Relaxed structures: WTi2IrO8

A uniaxial stress strained WTi2IrO8 along [001]. Positive strain is tensile. Indices refer to the conventional cell of the ordered crystal (Cmm2). On the tetragonal axes of the simpler crystal in which W and Ir aren't told apart, [001] is of the type <001>. The atoms and the rest of the lattice relaxed, so that the only stress is the imposed one.

WTi2IrO8 (Cmm2), -1.5% uniaxial strain along [001], relaxed in r2SCAN (VASP):
{"group": "Cmm2", "cell": {"a": 6.66, "b": 6.692, "c": 5.8}, "sites": [["Ir", "2a", 0, 0, 0.503], ["O", "4d", 0.207, 0, 0.2438], ["O", "4d", 0.2077, 0, 0.7609], ["O", "4e", 0, 0.2988, 0.0058], ["O", "4e", 0, 0.3024, 0.4981], ["Ti", "2a", 0, 0, 0.9813], ["Ti", "2b", 0, 0.5, 0.7469], ["W", "2b", 0, 0.5, 0.2515]]}

WTi2IrO8 (Cmm2), -1.5% uniaxial strain along [001], relaxed in PBEsol (VASP):
{"group": "Cmm2", "cell": {"a": 6.677, "b": 6.688, "c": 5.718}, "sites": [["Ir", "2a", 0, 0, 0.5052], ["O", "4d", 0.2066, 0, 0.2467], ["O", "4d", 0.2103, 0, 0.7587], ["O", "4e", 0, 0.2973, 0.0057], ["O", "4e", 0, 0.2996, 0.4988], ["Ti", "2a", 0, 0, 0.9767], ["Ti", "2b", 0, 0.5, 0.7467], ["W", "2b", 0, 0.5, 0.2516]]}

WTi2IrO8 (Cmm2), -0.75% uniaxial strain along [001], relaxed in r2SCAN (VASP):
{"group": "Cmm2", "cell": {"a": 6.641, "b": 6.678, "c": 5.844}, "sites": [["Ir", "2a", 0, 0, 0.5028], ["O", "4d", 0.2063, 0, 0.2438], ["O", "4d", 0.2069, 0, 0.7612], ["O", "4e", 0, 0.2994, 0.006], ["O", "4e", 0, 0.303, 0.4979], ["Ti", "2a", 0, 0, 0.9818], ["Ti", "2b", 0, 0.5, 0.7462], ["W", "2b", 0, 0.5, 0.2514]]}

WTi2IrO8 (Cmm2), -0.75% uniaxial strain along [001], relaxed in PBEsol (VASP):
{"group": "Cmm2", "cell": {"a": 6.659, "b": 6.673, "c": 5.761}, "sites": [["Ir", "2a", 0, 0, 0.5052], ["O", "4d", 0.2059, 0, 0.247], ["O", "4d", 0.2096, 0, 0.7592], ["O", "4e", 0, 0.298, 0.0058], ["O", "4e", 0, 0.3002, 0.4985], ["Ti", "2a", 0, 0, 0.977], ["Ti", "2b", 0, 0.5, 0.7455], ["W", "2b", 0, 0.5, 0.2514]]}

WTi2IrO8 (Cmm2), +0.75% uniaxial strain along [001], relaxed in r2SCAN (VASP):
{"group": "Cmm2", "cell": {"a": 6.603, "b": 6.648, "c": 5.933}, "sites": [["Ir", "2a", 0, 0, 0.5024], ["O", "4d", 0.2049, 0, 0.2439], ["O", "4d", 0.2053, 0, 0.7615], ["O", "4e", 0, 0.3006, 0.0065], ["O", "4e", 0, 0.3043, 0.4975], ["Ti", "2a", 0, 0, 0.9827], ["Ti", "2b", 0, 0.5, 0.7448], ["W", "2b", 0, 0.5, 0.2513]]}

WTi2IrO8 (Cmm2), +0.75% uniaxial strain along [001], relaxed in PBEsol (VASP):
{"group": "Cmm2", "cell": {"a": 6.623, "b": 6.645, "c": 5.848}, "sites": [["Ir", "2a", 0, 0, 0.5049], ["O", "4d", 0.2045, 0, 0.2476], ["O", "4d", 0.2081, 0, 0.7599], ["O", "4e", 0, 0.2993, 0.0062], ["O", "4e", 0, 0.3015, 0.498], ["Ti", "2a", 0, 0, 0.9778], ["Ti", "2b", 0, 0.5, 0.7431], ["W", "2b", 0, 0.5, 0.2509]]}

WTi2IrO8 (Cmm2), +1.5% uniaxial strain along [001], relaxed in r2SCAN (VASP):
{"group": "Cmm2", "cell": {"a": 6.583, "b": 6.634, "c": 5.977}, "sites": [["Ir", "2a", 0, 0, 0.5021], ["O", "4d", 0.2042, 0, 0.2441], ["O", "4d", 0.2045, 0, 0.7616], ["O", "4e", 0, 0.3012, 0.0067], ["O", "4e", 0, 0.3049, 0.4973], ["Ti", "2a", 0, 0, 0.9832], ["Ti", "2b", 0, 0.5, 0.744], ["W", "2b", 0, 0.5, 0.2512]]}

WTi2IrO8 (Cmm2), +1.5% uniaxial strain along [001], relaxed in PBEsol (VASP):
{"group": "Cmm2", "cell": {"a": 6.604, "b": 6.631, "c": 5.892}, "sites": [["Ir", "2a", 0, 0, 0.5048], ["O", "4d", 0.2038, 0, 0.2479], ["O", "4d", 0.2073, 0, 0.7603], ["O", "4e", 0, 0.2999, 0.0064], ["O", "4e", 0, 0.302, 0.4976], ["Ti", "2a", 0, 0, 0.9783], ["Ti", "2b", 0, 0.5, 0.7417], ["W", "2b", 0, 0.5, 0.2506]]}

WTi2IrO8 (Cmm2), +1.5% uniaxial strain along [001], other dimensions held, relaxed in r2SCAN (VASP):
{"group": "Cmm2", "cell": {"a": 6.622, "b": 6.663, "c": 5.977}, "sites": [["Ir", "2a", 0, 0, 0.502], ["O", "4d", 0.2044, 0, 0.7618], ["O", "4d", 0.2049, 0, 0.2442], ["O", "4e", 0, 0.3015, 0.0069], ["O", "4e", 0, 0.3049, 0.4972], ["Ti", "2a", 0, 0, 0.983], ["Ti", "2b", 0, 0.5, 0.7437], ["W", "2b", 0, 0.5, 0.251]]}

WTi2IrO8 (Cmm2), +1.5% uniaxial strain along [001], other dimensions held, relaxed in PBEsol (VASP):
{"group": "Cmm2", "cell": {"a": 6.642, "b": 6.66, "c": 5.892}, "sites": [["Ir", "2a", 0, 0, 0.5047], ["O", "4d", 0.2045, 0, 0.2483], ["O", "4d", 0.2072, 0, 0.7605], ["O", "4e", 0, 0.3002, 0.0065], ["O", "4e", 0, 0.3021, 0.4976], ["Ti", "2a", 0, 0, 0.9779], ["Ti", "2b", 0, 0.5, 0.7413], ["W", "2b", 0, 0.5, 0.2504]]}
